Relaxed structures: Ba2ZrPbO6

Biaxial strain was applied to Ba2ZrPbO6 in the (111) plane. Positive strain is tensile. The atoms and the rest of the lattice relaxed, so that the only stress is the imposed one.

Ba2ZrPbO6 (Fm-3m), relaxed in r2SCAN (VASP):
{"group": "Fm-3m", "cell": {"a": 8.489}, "sites": [["Ba", "8c", 0.25, 0.25, 0.25], ["O", "24e", 0, 0, 0.2455], ["Pb", "4b", 0, 0, 0.5], ["Zr", "4a", 0, 0, 0]]}

Ba2ZrPbO6 (Fm-3m), -1.5% biaxial strain in the (111) plane, relaxed in r2SCAN (VASP):
{"group": "R-3m", "cell": {"a": 5.913, "c": 14.877}, "sites": [["Ba", "6c", 0, 0, 0.25], ["O", "18h", 0.0052, 0.5026, 0.7483], ["Pb", "3b", 0, 0, 0.5], ["Zr", "3a", 0, 0, 0]]}

Ba2ZrPbO6 (Fm-3m), -1.5% biaxial strain in the (111) plane, relaxed in PBEsol (VASP):
{"group": "R-3m", "cell": {"a": 5.885, "c": 14.817}, "sites": [["Ba", "6c", 0, 0, 0.2501], ["O", "18h", 0.0056, 0.5028, 0.7481], ["Pb", "3b", 0, 0, 0.5], ["Zr", "3a", 0, 0, 0]]}

Ba2ZrPbO6 (Fm-3m), -0.75% biaxial strain in the (111) plane, relaxed in r2SCAN (VASP):
{"group": "R-3m", "cell": {"a": 5.958, "c": 14.788}, "sites": [["Ba", "6c", 0, 0, 0.25], ["O", "18h", 0.0056, 0.5028, 0.7484], ["Pb", "3b", 0, 0, 0.5], ["Zr", "3a", 0, 0, 0]]}

Ba2ZrPbO6 (Fm-3m), -0.75% biaxial strain in the (111) plane, relaxed in PBEsol (VASP):
{"group": "R-3m", "cell": {"a": 5.929, "c": 14.723}, "sites": [["Ba", "6c", 0, 0, 0.25], ["O", "18h", 0.006, 0.503, 0.7482], ["Pb", "3b", 0, 0, 0.5], ["Zr", "3a", 0, 0, 0]]}

Ba2ZrPbO6 (Fm-3m), +0.75% biaxial strain in the (111) plane, relaxed in r2SCAN (VASP):
{"group": "R-3m", "cell": {"a": 6.048, "c": 14.622}, "sites": [["Ba", "6c", 0, 0, 0.25], ["O", "18h", 0.0064, 0.5032, 0.7486], ["Pb", "3b", 0, 0, 0.5], ["Zr", "3a", 0, 0, 0]]}

Ba2ZrPbO6 (Fm-3m), +0.75% biaxial strain in the (111) plane, relaxed in PBEsol (VASP):
{"group": "R-3m", "cell": {"a": 6.019, "c": 14.548}, "sites": [["Ba", "6c", 0, 0, 0.25], ["O", "18h", 0.007, 0.5035, 0.7485], ["Pb", "3b", 0, 0, 0.5], ["Zr", "3a", 0, 0, 0]]}

Ba2ZrPbO6 (Fm-3m), +1.5% biaxial strain in the (111) plane, relaxed in r2SCAN (VASP):
{"group": "R-3m", "cell": {"a": 6.093, "c": 14.545}, "sites": [["Ba", "6c", 0, 0, 0.25], ["O", "18h", 0.0068, 0.5034, 0.7487], ["Pb", "3b", 0, 0, 0.5], ["Zr", "3a", 0, 0, 0]]}

Ba2ZrPbO6 (Fm-3m), +1.5% biaxial strain in the (111) plane, relaxed in PBEsol (VASP):
{"group": "R-3m", "cell": {"a": 6.064, "c": 14.466}, "sites": [["Ba", "6c", 0, 0, 0.25], ["O", "18h", 0.0074, 0.5037, 0.7486], ["Pb", "3b", 0, 0, 0.5], ["Zr", "3a", 0, 0, 0]]}

Ba2ZrPbO6 (Fm-3m), +1.5% biaxial strain in the (111) plane, other dimensions held, relaxed in r2SCAN (VASP):
{"group": "R-3m", "cell": {"a": 6.093, "c": 14.703}, "sites": [["Ba", "6c", 0, 0, 0.25], ["O", "18h", 0.0068, 0.5034, 0.7485], ["Pb", "3b", 0, 0, 0.5], ["Zr", "3a", 0, 0, 0]]}

Ba2ZrPbO6 (Fm-3m), +1.5% biaxial strain in the (111) plane, other dimensions held, relaxed in PBEsol (VASP):
{"group": "R-3m", "cell": {"a": 6.064, "c": 14.634}, "sites": [["Ba", "6c", 0, 0, 0.2499], ["O", "18h", 0.0073, 0.5037, 0.7484], ["Pb", "3b", 0, 0, 0.5], ["Zr", "3a", 0, 0, 0]]}
